Relaxed structures: NaBr

Biaxial strain was applied to NaBr in the (111) plane. Positive strain is tensile. The atoms and the rest of the lattice relaxed, so that the only stress is the imposed one.

NaBr (Fm-3m), -1.5% biaxial strain in the (111) plane, relaxed in PBE (VASP):
{"group": "R-3m", "cell": {"a": 4.195, "c": 10.56}, "sites": [["Br", "3b", 0, 0, 0.5], ["Na", "3a", 0, 0, 0]]}

NaBr (Fm-3m), -0.75% biaxial strain in the (111) plane, relaxed in PBE (VASP):
{"group": "R-3m", "cell": {"a": 4.227, "c": 10.496}, "sites": [["Br", "3b", 0, 0, 0.5], ["Na", "3a", 0, 0, 0]]}

NaBr (Fm-3m), +0.75% biaxial strain in the (111) plane, relaxed in PBE (VASP):
{"group": "R-3m", "cell": {"a": 4.29, "c": 10.366}, "sites": [["Br", "3b", 0, 0, 0.5], ["Na", "3a", 0, 0, 0]]}

NaBr (Fm-3m), +1.5% biaxial strain in the (111) plane, relaxed in PBE (VASP):
{"group": "R-3m", "cell": {"a": 4.322, "c": 10.301}, "sites": [["Br", "3b", 0, 0, 0.5], ["Na", "3a", 0, 0, 0]]}

NaBr (Fm-3m), +1.5% biaxial strain in the (111) plane, other dimensions held, relaxed in PBE (VASP):
{"group": "R-3m", "cell": {"a": 4.322, "c": 10.431}, "sites": [["Br", "3b", 0, 0, 0.5], ["Na", "3a", 0, 0, 0]]}
